Relaxed structures: MgZnSSe

Biaxial strain was applied to MgZnSSe in the (0001) plane. Positive strain is tensile. Indices refer to the conventional cell of the ordered crystal (P3m1). The atoms and the rest of the lattice relaxed, so that the only stress is the imposed one.

MgZnSSe (P3m1), -2% biaxial strain in the (0001) plane, relaxed in PBE (VASP):
{"group": "P3m1", "cell": {"a": 3.957, "c": 26.841}, "sites": [["Mg", "1b", "1/3", "2/3", 0.3676], ["Mg", "1b", "1/3", "2/3", 0.6264], ["Mg", "1c", "2/3", "1/3", 0.4911], ["Mg", "1c", "2/3", "1/3", 0.7616], ["S", "1b", "1/3", "2/3", 0.4592], ["S", "1c", "2/3", "1/3", 0.0953], ["S", "1c", "2/3", "1/3", 0.3363], ["S", "1c", "2/3", "1/3", 0.8536], ["Se", "1b", "1/3", "2/3", 0.2152], ["Se", "1b", "1/3", "2/3", 0.7225], ["Se", "1b", "1/3", "2/3", 0.9739], ["Se", "1c", "2/3", "1/3", 0.5873], ["Zn", "1b", "1/3", "2/3", 0.1227], ["Zn", "1b", "1/3", "2/3", 0.8813], ["Zn", "1c", "2/3", "1/3", 0.0074], ["Zn", "1c", "2/3", "1/3", 0.2488]]}

MgZnSSe (P3m1), -1% biaxial strain in the (0001) plane, relaxed in PBE (VASP):
{"group": "P3m1", "cell": {"a": 3.997, "c": 26.659}, "sites": [["Mg", "1b", "1/3", "2/3", 0.3673], ["Mg", "1b", "1/3", "2/3", 0.6258], ["Mg", "1c", "2/3", "1/3", 0.4906], ["Mg", "1c", "2/3", "1/3", 0.7611], ["S", "1b", "1/3", "2/3", 0.4596], ["S", "1c", "2/3", "1/3", 0.0956], ["S", "1c", "2/3", "1/3", 0.3369], ["S", "1c", "2/3", "1/3", 0.8538], ["Se", "1b", "1/3", "2/3", 0.2158], ["Se", "1b", "1/3", "2/3", 0.7228], ["Se", "1b", "1/3", "2/3", 0.9742], ["Se", "1c", "2/3", "1/3", 0.5876], ["Zn", "1b", "1/3", "2/3", 0.1224], ["Zn", "1b", "1/3", "2/3", 0.8809], ["Zn", "1c", "2/3", "1/3", 0.007], ["Zn", "1c", "2/3", "1/3", 0.2486]]}

MgZnSSe (P3m1), +1% biaxial strain in the (0001) plane, relaxed in PBE (VASP):
{"group": "P3m1", "cell": {"a": 4.078, "c": 26.292}, "sites": [["Mg", "1b", "1/3", "2/3", 0.3668], ["Mg", "1b", "1/3", "2/3", 0.6247], ["Mg", "1c", "2/3", "1/3", 0.4897], ["Mg", "1c", "2/3", "1/3", 0.7599], ["S", "1b", "1/3", "2/3", 0.4605], ["S", "1c", "2/3", "1/3", 0.0963], ["S", "1c", "2/3", "1/3", 0.3382], ["S", "1c", "2/3", "1/3", 0.854], ["Se", "1b", "1/3", "2/3", 0.2169], ["Se", "1b", "1/3", "2/3", 0.7233], ["Se", "1b", "1/3", "2/3", 0.9748], ["Se", "1c", "2/3", "1/3", 0.5883], ["Zn", "1b", "1/3", "2/3", 0.1219], ["Zn", "1b", "1/3", "2/3", 0.8799], ["Zn", "1c", "2/3", "1/3", 0.0062], ["Zn", "1c", "2/3", "1/3", 0.2485]]}

MgZnSSe (P3m1), +2% biaxial strain in the (0001) plane, relaxed in PBE (VASP):
{"group": "P3m1", "cell": {"a": 4.118, "c": 26.107}, "sites": [["Mg", "1b", "1/3", "2/3", 0.3666], ["Mg", "1b", "1/3", "2/3", 0.6242], ["Mg", "1c", "2/3", "1/3", 0.4893], ["Mg", "1c", "2/3", "1/3", 0.7592], ["S", "1b", "1/3", "2/3", 0.4609], ["S", "1c", "2/3", "1/3", 0.0967], ["S", "1c", "2/3", "1/3", 0.339], ["S", "1c", "2/3", "1/3", 0.854], ["Se", "1b", "1/3", "2/3", 0.2175], ["Se", "1b", "1/3", "2/3", 0.7236], ["Se", "1b", "1/3", "2/3", 0.975], ["Se", "1c", "2/3", "1/3", 0.5887], ["Zn", "1b", "1/3", "2/3", 0.1217], ["Zn", "1b", "1/3", "2/3", 0.8793], ["Zn", "1c", "2/3", "1/3", 0.0058], ["Zn", "1c", "2/3", "1/3", 0.2485]]}

MgZnSSe (P3m1), +2% biaxial strain in the (0001) plane, other dimensions held, relaxed in PBE (VASP):
{"group": "P3m1", "cell": {"a": 4.118, "c": 26.477}, "sites": [["Mg", "1b", "1/3", "2/3", 0.3667], ["Mg", "1b", "1/3", "2/3", 0.6246], ["Mg", "1c", "2/3", "1/3", 0.4896], ["Mg", "1c", "2/3", "1/3", 0.7597], ["S", "1b", "1/3", "2/3", 0.4604], ["S", "1c", "2/3", "1/3", 0.0963], ["S", "1c", "2/3", "1/3", 0.3382], ["S", "1c", "2/3", "1/3", 0.8539], ["Se", "1b", "1/3", "2/3", 0.217], ["Se", "1b", "1/3", "2/3", 0.7234], ["Se", "1b", "1/3", "2/3", 0.9749], ["Se", "1c", "2/3", "1/3", 0.5884], ["Zn", "1b", "1/3", "2/3", 0.122], ["Zn", "1b", "1/3", "2/3", 0.88], ["Zn", "1c", "2/3", "1/3", 0.0062], ["Zn", "1c", "2/3", "1/3", 0.2485]]}
